CdSnSSe (P4/mmm)

CdSnSSe was built from PbSnSSe (Pmm2; itself made from PbS by substitution) by replacing Pb by Cd.

Method
Structure relaxed by PBE in the program VASP. Relaxed separately: the machine-learned potential MACE-MPA-0 and LDA (GPAW).

Computing times, on virtual CPUs of a shared server
Method | k-points | One run
PBE (VASP) | 8×6×8 | not given
LDA (GPAW) | 8×6×8 | 1.9 min on 2 CPUs
MS2 (GPAW) | 8×6×8 | 3.5 min on 2 CPUs
HSE06 (VASP) | 5×3×5 | not given
MACE-MPA-0 | n/a | under 1 s on 1 CPU
One run is the wall time to compute the 4-atom cell from scratch, at fixed geometry with those k-points, plus any analysis of its bands, orbitals and charges, which differs between methods.

A machine-learned potential finds that this structure, once disturbed, distorts and gains at least 40 meV per atom. The density of states is a broadened average over interpolated bands, and can be 20% or more from the value at the Fermi level itself. The formation energy's elemental references include the S8 molecule. The Fermi velocity is from interpolated bands, which at times puts it 10 to 20% too low.

Properties
Property | Method and value
Formation energy (eV/atom) | PBE gives −0.418, MACE-MPA-0 gives −0.423, LDA gives −0.470
Volume per atom (Å³) | PBE gives 24.29, MACE-MPA-0 gives 24.38, LDA gives 22.15
Bulk modulus (GPa) | PBE gives 57, MACE-MPA-0 gives 50
Density of states at E_F (states/eV per atom) | PBE gives 0.18, LDA gives 0.20
Shear modulus (GPa) | PBE gives 27, MACE-MPA-0 gives 20
Debye temperature from elasticity (K) | PBE gives 245, MACE-MPA-0 gives 214
Highest phonon at Γ (cm⁻¹) | PBE gives 146, MACE-MPA-0 gives 143
Mean Fermi velocity (10⁵ m/s) | PBE gives 7.1, LDA gives 7.4

It has no band gap in PBE.

Stability
At 0 K, PBE finds it unstable, with imaginary vibration at the zone centre (down to 36i cm⁻¹).

Structure
data_CdSnSSe
_symmetry_space_group_name_H-M 'P4/mmm'
_symmetry_Int_Tables_number 123
_cell_length_a 4.123
_cell_length_b 4.123
_cell_length_c 5.715
_cell_angle_alpha 90
_cell_angle_beta 90
_cell_angle_gamma 90
loop_
_atom_site_label
_atom_site_fract_x
_atom_site_fract_y
_atom_site_fract_z
S1 0 0 0.5
Se1 0.5 0.5 0
Sn1 0 0 0
Cd1 0.5 0.5 0.5